Relaxed structures: CoPtPd2Si4

A uniaxial stress strained CoPtPd2Si4 along [010]. Positive strain is tensile. Indices refer to the conventional cell of the ordered crystal (Pm). The atoms and the rest of the lattice relaxed, so that the only stress is the imposed one.

CoPtPd2Si4 (Pm), +1% uniaxial strain along [010], relaxed in PBEsol (VASP):
{"group": "Pm", "cell": {"a": 5.422, "b": 3.453, "c": 5.911, "beta": 90.43}, "sites": [["Co", "1a", 0.5061, 0, 0.305], ["Pd", "1a", 0.0086, 0, 0.1928], ["Pd", "1b", 0.999, 0.5, 0.8087], ["Pt", "1b", 0.4958, 0.5, 0.687], ["Si", "1a", 0.1901, 0, 0.5689], ["Si", "1a", 0.6644, 0, 0.9374], ["Si", "1b", 0.3389, 0.5, 0.0964], ["Si", "1b", 0.797, 0.5, 0.4038]]}

CoPtPd2Si4 (Pm), +2% uniaxial strain along [010], relaxed in PBEsol (VASP):
{"group": "Pm", "cell": {"a": 5.399, "b": 3.487, "c": 5.889, "beta": 90.41}, "sites": [["Co", "1a", 0.5063, 0, 0.3049], ["Pd", "1a", 0.0086, 0, 0.193], ["Pd", "1b", 0.999, 0.5, 0.809], ["Pt", "1b", 0.4958, 0.5, 0.6869], ["Si", "1a", 0.1903, 0, 0.5706], ["Si", "1a", 0.6637, 0, 0.9357], ["Si", "1b", 0.3393, 0.5, 0.0982], ["Si", "1b", 0.7969, 0.5, 0.4017]]}

CoPtPd2Si4 (Pm), +3% uniaxial strain along [010], relaxed in PBEsol (VASP):
{"group": "Pm", "cell": {"a": 5.38, "b": 3.522, "c": 5.866, "beta": 90.39}, "sites": [["Co", "1a", 0.5065, 0, 0.3048], ["Pd", "1a", 0.0087, 0, 0.1932], ["Pd", "1b", 0.9989, 0.5, 0.8092], ["Pt", "1b", 0.4958, 0.5, 0.6868], ["Si", "1a", 0.1906, 0, 0.5724], ["Si", "1a", 0.6631, 0, 0.9339], ["Si", "1b", 0.3395, 0.5, 0.1], ["Si", "1b", 0.7969, 0.5, 0.3997]]}

CoPtPd2Si4 (Pm), +3% uniaxial strain along [010], other dimensions held, relaxed in PBEsol (VASP):
{"group": "Pm", "cell": {"a": 5.446, "b": 3.522, "c": 5.932, "beta": 90.43}, "sites": [["Co", "1a", 0.505, 0, 0.3037], ["Pd", "1a", 0.0069, 0, 0.1945], ["Pd", "1b", 0.0008, 0.5, 0.8086], ["Pt", "1b", 0.4973, 0.5, 0.6876], ["Si", "1a", 0.1927, 0, 0.5711], ["Si", "1a", 0.6644, 0, 0.9352], ["Si", "1b", 0.338, 0.5, 0.098], ["Si", "1b", 0.7949, 0.5, 0.4013]]}
